Relaxed structures: WCrS2Se2

In WCrS2Se2, every Cr atom was replaced by V, Mn or Mo. Each began in the structure of WCrS2Se2, and the atoms and the lattice relaxed within its symmetry.

WVS2Se2 (P3m1), spin-polarized, relaxed in rev-vdW-DF2 (VASP):
{"group": "P3m1", "cell": {"a": 3.236, "c": 12.514}, "sites": [["S", "1a", 0, 0, 0.115], ["S", "1b", "1/3", "2/3", 0.8766], ["Se", "1a", 0, 0, 0.3756], ["Se", "1b", "1/3", "2/3", 0.6311], ["V", "1a", 0, 0, 0.7639], ["W", "1b", "1/3", "2/3", 0.2378]]}

WMnS2Se2 (P3m1), spin-polarized, relaxed in rev-vdW-DF2 (VASP):
{"group": "P3m1", "cell": {"a": 3.205, "c": 12.4}, "sites": [["Mn", "1a", 0, 0, 0.764], ["S", "1a", 0, 0, 0.1125], ["S", "1b", "1/3", "2/3", 0.8713], ["Se", "1a", 0, 0, 0.3776], ["Se", "1b", "1/3", "2/3", 0.6369], ["W", "1b", "1/3", "2/3", 0.2377]]}

WMoS2Se2 (P3m1), held on the lattice of WCrS2Se2, relaxed in rev-vdW-DF2 (VASP):
{"group": "P3m1", "cell": {"a": 3.182, "c": 12.562}, "sites": [["Mo", "1a", 0, 0, 0.7602], ["S", "1a", 0, 0, 0.1156], ["S", "1b", "1/3", "2/3", 0.8835], ["Se", "1a", 0, 0, 0.3782], ["Se", "1b", "1/3", "2/3", 0.6226], ["W", "1b", "1/3", "2/3", 0.2398]]}
